Computed properties of Sc4YAl2N7 (R3m)

Sc4YAl2N7 was built from Sc4InAl2N7 (R3m; itself made from ScN by substitution) by replacing In by Y.

The geometry is from PBE (VASP, 520 eV cutoff) under symmetry constraints. Values from the machine-learned potential PET-OMat-S+D3(BJ) follow a separate relaxation.

Computing times, on virtual CPUs of a shared server
Method | k-points | One run
PBE (VASP) | 8×8×8 | 3.3 min on 6 CPUs
PET-OMat-S+D3(BJ) | n/a | under 1 s on 1 CPU
One run is the wall time to compute the 14-atom cell from scratch, at fixed geometry with those k-points, plus any analysis of its bands, orbitals and charges, which differs between methods.

The crystal is trigonal (R3m). Its primitive cell in extended XYZ format, in Å:
14
Lattice="2.7377 0 -1.5806 -2.7377 0 -1.5806 0.9126 17.9607 1.5806" pbc="T T T"
N -0.913 1.532 -1.581
N 0 4.151 0
N 0.913 6.412 -1.581
N 1.825 9.031 0
N 0 11.292 0
N 0.913 13.913 -1.581
N 1.825 16.532 0
Al -0.913 5.279 -1.581
Al 0.913 10.163 -1.581
Sc 0.913 2.844 -1.581
Sc 0 7.721 0
Sc 1.825 12.6 0
Sc 0 15.222 0
Y 0 0.051 0

Y has 6 N at 2.35 Å; Sc has 6 N at 2.24 to 2.25 Å; Al has 6 N at 2.15 Å.

At 0 K, PET-OMat-S+D3(BJ) finds no imaginary vibration in a supercell of 56 atoms.

Property | PBE | PET-OMat-S+D3(BJ)
Band gap (eV) | 0.14 | n/a
Formation energy (eV/atom) | −1.581 | −1.799
Volume per atom (Å³) | 11.10 | 10.80
Bulk modulus (GPa) | n/a | 205